Relaxed structures: SrCu2O3

Hydrostatic pressure was applied to SrCu2O3. The atoms and the lattice relaxed at each pressure.

SrCu2O3 (Cmmm), relaxed in LDA (VASP):
{"group": "Cmmm", "cell": {"a": 3.867, "b": 11.346, "c": 3.443}, "sites": [["Cu", "4j", 0, 0.3351, 0.5], ["O", "2c", 0, 0.5, 0.5], ["O", "4j", 0, 0.1701, 0.5], ["Sr", "2a", 0, 0, 0]]}

SrCu2O3 (Cmmm), relaxed in vdW-DF-C09 (SIESTA):
{"group": "Cmmm", "cell": {"a": 3.945, "b": 11.518, "c": 3.459}, "sites": [["Cu", "4j", 0, 0.3344, 0.5], ["O", "2c", 0, 0.5, 0.5], ["O", "4j", 0, 0.1691, 0.5], ["Sr", "2a", 0, 0, 0]]}

SrCu2O3 (started in Cmmm), at 5 GPa, relaxed in PBEsol (our DFT code) (doubtful):
{"group": "Pmmn", "origin": 2, "cell": {"a": 3.875, "b": 11.369, "c": 3.362}, "sites": [["Cu", "4e", 0.25, 0.5849, 0.5002], ["O", "2b", 0.25, 0.75, 0.5004], ["O", "4e", 0.25, 0.08, 0.4998], ["Sr", "2a", 0.25, 0.25, 0.9997]]}

SrCu2O3 (started in Cmmm), at 5 GPa, relaxed in r2SCAN (our DFT code):
{"group": "Pmmn", "origin": 2, "cell": {"a": 3.891, "b": 11.411, "c": 3.388}, "sites": [["Cu", "4e", 0.25, 0.5847, 0.5002], ["O", "2b", 0.25, 0.75, 0.5004], ["O", "4e", 0.25, 0.08, 0.4998], ["Sr", "2a", 0.25, 0.25, 0.9998]]}

SrCu2O3 (started in Cmmm), at 5 GPa, relaxed in HSE06 (our DFT code):
{"group": "Pmmn", "origin": 2, "cell": {"a": 3.905, "b": 11.388, "c": 3.406}, "sites": [["Cu", "4e", 0.25, 0.5843, 0.5002], ["O", "2b", 0.25, 0.75, 0.5004], ["O", "4e", 0.25, 0.0807, 0.4999], ["Sr", "2a", 0.25, 0.25, 0.9998]]}

SrCu2O3 (started in Cmmm), at 5 GPa, relaxed in vdW-DF-C09 (SIESTA):
{"group": "Pmmn", "origin": 2, "cell": {"a": 3.909, "b": 11.462, "c": 3.337}, "sites": [["Cu", "4e", 0.25, 0.5844, 0.4994], ["O", "2b", 0.25, 0.75, 0.4994], ["O", "4e", 0.25, 0.0807, 0.5006], ["Sr", "2a", 0.25, 0.25, 0.0007]]}

SrCu2O3 (started in Cmmm), at 10 GPa, relaxed in PBEsol (our DFT code) (doubtful):
{"group": "Pmmn", "origin": 2, "cell": {"a": 3.848, "b": 11.323, "c": 3.256}, "sites": [["Cu", "4e", 0.25, 0.5848, 0.5006], ["O", "2b", 0.25, 0.75, 0.501], ["O", "4e", 0.25, 0.0798, 0.4994], ["Sr", "2a", 0.25, 0.25, 0.9992]]}

SrCu2O3 (started in Cmmm), at 10 GPa, relaxed in r2SCAN (our DFT code):
{"group": "Pmmn", "origin": 2, "cell": {"a": 3.863, "b": 11.362, "c": 3.285}, "sites": [["Cu", "4e", 0.25, 0.5846, 0.5003], ["O", "2b", 0.25, 0.75, 0.5004], ["O", "4e", 0.25, 0.0798, 0.4997], ["Sr", "2a", 0.25, 0.25, 0.9997]]}

SrCu2O3 (started in Cmmm), at 10 GPa, relaxed in HSE06 (our DFT code):
{"group": "Pmmn", "origin": 2, "cell": {"a": 3.874, "b": 11.337, "c": 3.302}, "sites": [["Cu", "4e", 0.25, 0.5843, 0.4998], ["O", "2b", 0.25, 0.75, 0.4996], ["O", "4e", 0.25, 0.0806, 0.5003], ["Sr", "2a", 0.25, 0.25, 0.0003]]}

SrCu2O3 (started in Cmmm), at 10 GPa, relaxed in vdW-DF-C09 (SIESTA):
{"group": "Pmmn", "origin": 2, "cell": {"a": 3.881, "b": 11.412, "c": 3.236}, "sites": [["Cu", "4e", 0.25, 0.5844, 0.4999], ["O", "2b", 0.25, 0.75, 0.4999], ["O", "4e", 0.25, 0.0805, 0.5001], ["Sr", "2a", 0.25, 0.25, 0.0001]]}

SrCu2O3 (started in Cmmm), at 15 GPa, relaxed in PBEsol (our DFT code) (doubtful):
{"group": "Pmmn", "origin": 2, "cell": {"a": 3.826, "b": 11.282, "c": 3.166}, "sites": [["Cu", "4e", 0.25, 0.5848, 0.5011], ["O", "2b", 0.25, 0.75, 0.5016], ["O", "4e", 0.25, 0.0796, 0.4989], ["Sr", "2a", 0.25, 0.25, 0.9987]]}

SrCu2O3 (started in Cmmm), at 15 GPa, relaxed in r2SCAN (our DFT code):
{"group": "Pmmn", "origin": 2, "cell": {"a": 3.841, "b": 11.32, "c": 3.198}, "sites": [["Cu", "4e", 0.25, 0.5846, 0.501], ["O", "2b", 0.25, 0.75, 0.5016], ["O", "4e", 0.25, 0.0796, 0.4989], ["Sr", "2a", 0.25, 0.25, 0.9987]]}

SrCu2O3 (started in Cmmm), at 15 GPa, relaxed in HSE06 (our DFT code):
{"group": "Pmmn", "origin": 2, "cell": {"a": 3.848, "b": 11.294, "c": 3.215}, "sites": [["Cu", "4e", 0.25, 0.5843, 0.5009], ["O", "2b", 0.25, 0.75, 0.5016], ["O", "4e", 0.25, 0.0804, 0.4988], ["Sr", "2a", 0.25, 0.25, 0.9988]]}
